Relaxed structures: GeBi2S2Te2

Films of GeBi2S2Te2 with (10-11) faces were cut to different thicknesses. Each has the bulk's composition, and bare surfaces. Indices refer to the conventional cell of the ordered crystal (R-3m). The in-plane lattice was held at the bulk's, and all atoms relaxed.

GeBi2S2Te2 (R-3m), relaxed in PBE (Quantum ESPRESSO):
{"group": "R-3m", "cell": {"a": 4.126, "c": 39.373}, "sites": [["Bi", "6c", 0, 0, 0.13], ["Ge", "3a", 0, 0, 0], ["S", "6c", 0, 0, 0.2985], ["Te", "6c", 0, 0, 0.4158]]}

GeBi2S2Te2 (R-3m), relaxed in LDA (CP2K):
{"group": "R-3m", "cell": {"a": 4.04, "c": 38.353}, "sites": [["Bi", "6c", 0, 0, 0.1311], ["Ge", "3a", 0, 0, 0], ["S", "6c", 0, 0, 0.299], ["Te", "6c", 0, 0, 0.4159]]}

The (10-11) surface of GeBi2S2Te2 (R-3m), 3.5 Å film, relaxed in PBE (Quantum ESPRESSO):
7
Lattice="4.1262 0 0 -2.0631 13.1829 0 0 0 15.9443" pbc="T T F"
Te 0 4.227 6.813
Bi 0 8.077 7.504
S 0 1.914 7.728
Ge 2.063 0.325 7.972
S 2.063 11.92 8.216
Bi 2.063 5.757 8.44
Te 2.063 9.607 9.132

The (10-11) surface of GeBi2S2Te2 (R-3m), 3.5 Å film, relaxed in LDA (CP2K):
7
Lattice="4.0395 0 0 -2.0198 12.8389 0 0 0 15.9443" pbc="T T F"
Te 0 4.152 6.717
Bi 0 7.898 7.563
S 0 1.834 7.662
Ge 2.02 0.317 7.972
S 2.02 11.639 8.282
Bi 2.02 5.574 8.382
Te 2.02 9.321 9.227

The (10-11) surface of GeBi2S2Te2 (R-3m), 10.6 Å film, relaxed in PBE (Quantum ESPRESSO):
21
Lattice="4.1262 0 0 -2.0631 13.1829 0 0 0 23.0221" pbc="T T F"
Te 0 4.007 5.585
Bi 2.063 5.469 6.996
S 2.063 11.778 7.593
Bi 0 8.439 8.118
Ge 2.063 0.304 8.459
S 0 1.939 9.178
Te 2.063 10.272 9.431
Te 2.063 4.076 9.672
Bi 0 6.282 10.39
S 0 12.326 10.543
Ge 0 0.651 11.511
S 2.063 2.158 12.479
Bi 2.063 8.203 12.632
Te 0 10.409 13.35
Te 0 4.213 13.591
S 2.063 12.545 13.844
Ge 2.063 0.998 14.563
Bi 2.063 6.046 14.904
S 0 2.707 15.429
Bi 0 9.016 16.026
Te 2.063 10.478 17.438
